Computed properties of NbRu5Al4 (P4/mmm)

NbRu5Al4 was derived from TaRu5Al4 (P4/mmm) by replacing Ta by Nb.

Structure relaxed by r2SCAN in the program VASP. Relaxed separately: PBEsol (GPAW) and the machine-learned potential PET-OMAD-S.

Computing times, on virtual CPUs of a shared AMD EPYC server
Method | k-points | One run
r2SCAN (VASP) | 11×11×2 | not given
PBEsol (GPAW) | 11×11×2 | 2.8 min on 2 CPUs
TM (VASP) | 11×11×2 | not given
PET-OMAD-S | n/a | under 1 s on 1 CPU
One run is the wall time to compute the 10-atom cell from scratch, at fixed geometry with those k-points, plus any analysis of its bands, orbitals and charges, which differs between methods.

The density of states is a broadened average over interpolated bands, and can be 20% or more from the value at the Fermi level itself.

data_NbRu5Al4
_symmetry_space_group_name_H-M 'P4/mmm'
_symmetry_Int_Tables_number 123
_cell_length_a 3.045
_cell_length_b 3.045
_cell_length_c 14.94
_cell_angle_alpha 90
_cell_angle_beta 90
_cell_angle_gamma 90
loop_
_atom_site_label
_atom_site_fract_x
_atom_site_fract_y
_atom_site_fract_z
Al1 0 0 0.2092
Al2 0 0 0.4017
Ru1 0.5 0.5 0.5
Ru2 0.5 0.5 0.1039
Ru3 0.5 0.5 0.3024
Nb1 0 0 0

At 0 K, PET-OMAD-S finds no imaginary vibration in a supercell of 40 atoms.

Property | Method and value
Formation energy (eV/atom) | r2SCAN gives −0.693, PBEsol gives −0.585, PET-OMAD-S gives −0.606
Volume per atom (Å³) | r2SCAN gives 13.85, PBEsol gives 13.74, PET-OMAD-S gives 13.67
Bulk modulus (GPa) | PET-OMAD-S gives 210
Density of states at E_F (states/eV per atom) | r2SCAN gives 0.58, PBEsol gives 0.62

It has no band gap in r2SCAN, and the states at the Fermi level are mainly Ru d.